Trigonal InGa2P2Bi from first principles

InGa2P2Bi was derived from InGa2Sb2Bi (P3m1; itself made from GaSb by substitution) by replacing Sb by P.

The geometry is from PBEsol (VASP, 520 eV cutoff) under symmetry constraints. Values from the machine-learned potential PET-OMAD-S follow a separate relaxation.

Computing times, on virtual CPUs of a shared server
Method | k-points | One run
PBEsol (VASP) | 10×10×4 | 4.8 min on 1 CPU
LAK (VASP) | 10×10×4 | 6.7 min on 2 CPUs
PET-OMAD-S | n/a | under 1 s on 1 CPU
One run is the wall time to compute the 6-atom cell from scratch, at fixed geometry with those k-points, plus any analysis of its bands, orbitals and charges, which differs between methods.

The density of states is a broadened average over interpolated bands, and can be 20% or more from the value at the Fermi level itself. The formation energy's elemental references include orthorhombic P.

Property | PBEsol | PET-OMAD-S
Formation energy (eV/atom) | −0.117 | −0.126
Volume per atom (Å³) | 25.43 | 25.36
Bulk modulus (GPa) | n/a | 57
Density of states at E_F (states/eV per atom) | 0.09 | n/a

It has no band gap in PBEsol.

At 0 K, PET-OMAD-S finds no imaginary vibration in a supercell of 24 atoms.

Trigonal, P3m1 (No. 156), with a = 4.150 Å, c = 10.231 Å
Ga 1a (0, 0, 0.0333), 1b (1/3, 2/3, 0.3278)
In 1c (2/3, 1/3, 0.6425)
P 1b (1/3, 2/3, 0.5591), 1a (0, 0, 0.2625)
Bi 1c (2/3, 1/3, 0.9248)